BaRu3Cu2 (P6/mmm)

This crystal was built from BaPt3Cu2 (P6/mmm) by replacing Pt by Ru.

Method
Structure relaxed by r2SCAN in our DFT code. Also run on that structure: PBEsol+SOC (VASP). Relaxed separately: the hybrid HSE06 (our DFT code) and PBEsol (our DFT code).

Computing times, on virtual CPUs of a shared AMD EPYC server
Method | k-points | One run
r2SCAN (our DFT code) | 8×8×9 | 43 s on 1 CPU
PBEsol (our DFT code) | 8×8×9 | 31 s on 1 CPU
PBEsol+SOC (VASP) | 8×8×9 | not given
TM (VASP) | 8×8×9 | not given
r2SCAN (our DFT code, second run) | 8×8×9 | 27 s on 1 CPU
HSE06 (our DFT code) | 7×7×7 | 54 s on 6 CPUs
HSEsol (our DFT code) | 7×7×7 | 53 s on 4 CPUs
One run is the wall time to compute the 6-atom cell from scratch, at fixed geometry with those k-points, plus any analysis of its bands, orbitals and charges, which differs between methods.

HSE06 tends to make a metal's bands too wide and its moments too large, so a GGA is often nearer to measurement. The density of states is a broadened average over interpolated bands, and can be 20% or more from the value at the Fermi level itself.

Structure
The crystal is hexagonal (P6/mmm). Its primitive cell in POSCAR format:
BaRu3Cu2
1.0
0 4.5386 2.6203
0 -4.5386 2.6203
4.3328 0 0
Cu Ba Ru
2 1 3
Direct
0.3333 0.6667 0
0.6667 0.3333 0
0 0 0
0.5 0 0.5
0.5 0.5 0.5
0 0.5 0.5

Properties
Property | r2SCAN | HSE06 | PBEsol | PBEsol+SOC
Formation energy (eV/atom) | 0.391 | 0.426 | 0.419 | n/a
Volume per atom (Å³) | 17.18 | 17.17 | 16.73 | n/a
Bulk modulus (GPa) | 143 | 138 | 151 | n/a
Density of states at E_F (states/eV per atom) | 1.10 | 0.66 | 1.16 | 1.19
Shear modulus (GPa) | 36 | n/a | 42 | n/a
Debye temperature from elasticity (K) | 260 | n/a | 279 | n/a
Highest phonon at Γ (cm⁻¹) | n/a | n/a | 258 | n/a

It has no band gap in r2SCAN, and the states at the Fermi level are mainly Ru d. It has none in HSE06 or HSEsol either. The machine-learned potential MACE-MPA-0 disagrees on the highest TO phonon at Γ, giving 185 cm⁻¹.

Stability
At 0 K, PBEsol finds it unstable, with imaginary vibration at the zone centre (down to 102i cm⁻¹). In r2SCAN it is unstable against its elements.